Crystal record: Li3Ni3VO8 (R-3m)

The starting structure is that of Li3Co3MnO8 (R-3m), with Mn replaced by V, and Co replaced by Ni.

Method
VASP relaxed the atoms and the lattice in PBE+U, with PBE PAW potentials (Li_sv, O, V_pv, Ni_pv), a 520 eV cutoff, Gaussian smearing of 0.05 eV, U = 3.25 eV on V d, U = 6.2 eV on Ni d and 5×5×5 k-points along the computed cell's own vectors. r2SCAN was run once at that geometry, with no U, from the same starting spins. The spins are collinear and spin–orbit coupling is left out, so no moment has an orbital part. An atom's moment is the part within a sphere round it, so the atoms' moments needn't add up to the cell's. In a test, such moments on V to Ni lay typically 0.2 to 0.4 μB from measured ordered moments. In a test, a search of spin orders like the one below ended with antiparallel spins for three in four known antiferromagnets, and with parallel ones for seven in eight ferromagnets.

Computing times, on virtual CPUs of a shared Intel Xeon server
Method | k-points | Work | Runs | Total CPU time
PBE+U (VASP) | 5×5×5 | 1 cell of 15 atoms, relaxed | 8 | 2.5 h
r2SCAN (VASP) | 5×5×5 | 1 cell of 15 atoms, fixed geometry | 1 | 17 min
A total includes any relaxation, mostly from another method's geometry, and further runs for band edges, spin states, other properties or references, whose cells and meshes can differ.

A machine-learned potential finds that the relaxed structure, once disturbed, distorts and gains about 11 meV per atom or more. In a metal, r2SCAN tends to overstate moments. The PBE+U formation energy is against the pure elements, each relaxed by the same method but with no U on V or Ni. It includes the fitted corrections of Wang et al. (2021) that the Materials Project uses: −0.687 eV for each O, −1.700 eV for each V and −2.541 eV for each Ni. In a test on known compounds, such values lay typically 0.05 eV per atom from measured enthalpies, and over 0.18 in one case of ten. It doesn't show whether the crystal is stable against other compounds.

Structure
The crystal is trigonal (R-3m). Its 15-atom cell in extended XYZ format, in Å:
15
Lattice="2.9322 1.6929 4.841 -2.9322 1.6929 4.841 0 -3.3858 4.841" pbc="T T T"
Li -1.466 0.846 2.421
Li 1.466 0.846 2.421
Li 0 -1.693 2.421
O 1.581 0.913 5.922
O -1.581 0.913 5.922
O 0 -1.826 5.922
O 0 0 10.721
O 0 0 3.802
O 0 1.826 8.601
O 1.581 -0.913 8.601
O -1.581 -0.913 8.601
V 0 0 0
Ni 0 1.693 4.841
Ni 1.466 -0.846 4.841
Ni -1.466 -0.846 4.841

Spin moments in μB, in the same order of atoms:
PBE+U: 0.00 0.00 0.00 −0.07 −0.07 −0.07 −0.18 −0.18 −0.07 −0.07 −0.07 0.20 1.57 1.57 1.57
r2SCAN: 0.00 0.00 0.00 0.02 0.02 0.02 −0.04 −0.04 0.02 0.02 0.02 0.25 1.23 1.23 1.23

Results
Net spin moment of the 15-atom cell: PBE+U gives 4.00 μB, r2SCAN gives 4.00 μB
Formation energy: PBE+U gives −1.726 eV/atom
Volume: PBE+U gives 9.61 Å³ per atom

In PBE+U the state given has parallel spins, and no gap or one of under 0.1 eV. Its spins started with sizes of 3 μB on V and 1 μB on Ni. The crystal was first relaxed from a start with parallel spins, and one other pattern of signs was then tried at that geometry. The first state is the one given. The other had antiparallel spins that don't cancel, with a net moment of 1.33 μB for this cell, and lay 15 meV per atom of Ni above it. An order that wasn't tried may lie lower. The relaxation kept the symmetry of the atoms and their starting spins. Any distortions of under 0.02 Å were then averaged out.